Relaxed structures: TaVSi2As2

In TaVSi2As2, a fraction x of the As atoms was replaced by P. Every composition used one cell of 12 atoms with 4 of these sites, and the atoms and the lattice relaxed.

TaVSi2As2 (P4mm), relaxed in GAM (VASP):
{"group": "P4mm", "cell": {"a": 3.36, "c": 7.631}, "sites": [["As", "1a", 0, 0, 0.6302], ["As", "1b", 0.5, 0.5, 0.8512], ["Si", "2c", 0, 0.5, 0.2655], ["Ta", "1a", 0, 0, 0.0033], ["V", "1b", 0.5, 0.5, 0.505]]}

Ta2V2Si4As3P (I4mm), relaxed in PBEsol (our DFT code):
{"group": "I4mm", "cell": {"a": 4.817, "c": 15.172}, "sites": [["As", "2a", 0, 0, 0.6831], ["As", "4b", 0, 0.5, 0.0736], ["P", "2a", 0, 0, 0.1836], ["Si", "8c", 0.2499, 0.2499, 0.8682], ["Ta", "2a", 0, 0, 0.0021], ["Ta", "2a", 0, 0, 0.5006], ["V", "4b", 0, 0.5, 0.245]]}

Ta2V2Si4As3P (I4mm), relaxed in GAM (VASP):
{"group": "I4mm", "cell": {"a": 4.713, "c": 15.152}, "sites": [["As", "2a", 0, 0, 0.6839], ["As", "4b", 0, 0.5, 0.0762], ["P", "2a", 0, 0, 0.1848], ["Si", "8c", 0.2498, 0.2498, 0.867], ["Ta", "2a", 0, 0, 0.0002], ["Ta", "2a", 0, 0, 0.4987], ["V", "4b", 0, 0.5, 0.2457]]}

Ta2V2Si4As3P (I4mm), relaxed in HSE06 (our DFT code):
{"group": "I4mm", "cell": {"a": 4.833, "c": 15.117}, "sites": [["As", "2a", 0, 0, 0.6835], ["As", "4b", 0, 0.5, 0.0736], ["P", "2a", 0, 0, 0.1841], ["Si", "8c", 0.2499, 0.2499, 0.8679], ["Ta", "2a", 0, 0, 0.0024], ["Ta", "2a", 0, 0, 0.5009], ["V", "4b", 0, 0.5, 0.2447]]}

TaVSi2AsP (P4mm), relaxed in r2SCAN (our DFT code):
{"group": "P4mm", "cell": {"a": 3.411, "c": 7.577}, "sites": [["As", "1b", 0.5, 0.5, 0.8519], ["P", "1a", 0, 0, 0.6339], ["Si", "2c", 0, 0.5, 0.2636], ["Ta", "1a", 0, 0, 0.9954], ["V", "1b", 0.5, 0.5, 0.5124]]}

TaVSi2AsP (P4mm), relaxed in PBEsol (our DFT code):
{"group": "P4mm", "cell": {"a": 3.387, "c": 7.545}, "sites": [["As", "1b", 0.5, 0.5, 0.8502], ["P", "1a", 0, 0, 0.6346], ["Si", "2c", 0, 0.5, 0.2641], ["Ta", "1a", 0, 0, 0.9953], ["V", "1b", 0.5, 0.5, 0.5127]]}

TaVSi2AsP (P4mm), relaxed in GAM (VASP):
{"group": "P4mm", "cell": {"a": 3.301, "c": 7.52}, "sites": [["As", "1b", 0.5, 0.5, 0.8435], ["P", "1a", 0, 0, 0.6339], ["Si", "2c", 0, 0.5, 0.2664], ["Ta", "1a", 0, 0, 0.9984], ["V", "1b", 0.5, 0.5, 0.5122]]}

TaVSi2AsP (P4mm), relaxed in HSE06 (our DFT code):
{"group": "P4mm", "cell": {"a": 3.398, "c": 7.521}, "sites": [["As", "1b", 0.5, 0.5, 0.8501], ["P", "1a", 0, 0, 0.6337], ["Si", "2c", 0, 0.5, 0.2647], ["Ta", "1a", 0, 0, 0.9948], ["V", "1b", 0.5, 0.5, 0.5129]]}

Ta2V2Si4AsP3 (I4mm), relaxed in PBEsol (our DFT code):
{"group": "I4mm", "cell": {"a": 4.759, "c": 15.003}, "sites": [["As", "2a", 0, 0, 0.5764], ["P", "2a", 0, 0, 0.0739], ["P", "4b", 0, 0.5, 0.1816], ["Si", "8c", 0.2498, 0.2498, 0.3681], ["Ta", "4b", 0, 0.5, 0.0041], ["V", "2a", 0, 0, 0.2415], ["V", "2a", 0, 0, 0.7438]]}

Ta2V2Si4AsP3 (I4mm), relaxed in GAM (VASP):
{"group": "I4mm", "cell": {"a": 4.622, "c": 14.901}, "sites": [["As", "2a", 0, 0, 0.5803], ["P", "2a", 0, 0, 0.0776], ["P", "4b", 0, 0.5, 0.1807], ["Si", "8c", 0.2497, 0.2497, 0.367], ["Ta", "4b", 0, 0.5, 0.0035], ["V", "2a", 0, 0, 0.2412], ["V", "2a", 0, 0, 0.7438]]}

Ta2V2Si4AsP3 (I4mm), relaxed in HSE06 (our DFT code):
{"group": "I4mm", "cell": {"a": 4.773, "c": 14.966}, "sites": [["As", "2a", 0, 0, 0.5764], ["P", "2a", 0, 0, 0.074], ["P", "4b", 0, 0.5, 0.1821], ["Si", "8c", 0.2498, 0.2498, 0.3678], ["Ta", "4b", 0, 0.5, 0.0042], ["V", "2a", 0, 0, 0.2414], ["V", "2a", 0, 0, 0.7437]]}

TaVSi2P2 (P4mm), relaxed in PBEsol (our DFT code):
{"group": "P4mm", "cell": {"a": 3.342, "c": 7.463}, "sites": [["P", "1a", 0, 0, 0.6389], ["P", "1b", 0.5, 0.5, 0.8488], ["Si", "2c", 0, 0.5, 0.2638], ["Ta", "1a", 0, 0, 0.9886], ["V", "1b", 0.5, 0.5, 0.5169]]}

TaVSi2P2 (P4mm), relaxed in GAM (VASP):
{"group": "P4mm", "cell": {"a": 3.229, "c": 7.399}, "sites": [["P", "1a", 0, 0, 0.6436], ["P", "1b", 0.5, 0.5, 0.8389], ["Si", "2c", 0, 0.5, 0.2661], ["Ta", "1a", 0, 0, 0.9883], ["V", "1b", 0.5, 0.5, 0.5178]]}

TaVSi2P2 (P4mm), relaxed in HSE06 (our DFT code):
{"group": "P4mm", "cell": {"a": 3.352, "c": 7.447}, "sites": [["P", "1a", 0, 0, 0.6378], ["P", "1b", 0.5, 0.5, 0.8488], ["Si", "2c", 0, 0.5, 0.2644], ["Ta", "1a", 0, 0, 0.9885], ["V", "1b", 0.5, 0.5, 0.517]]}
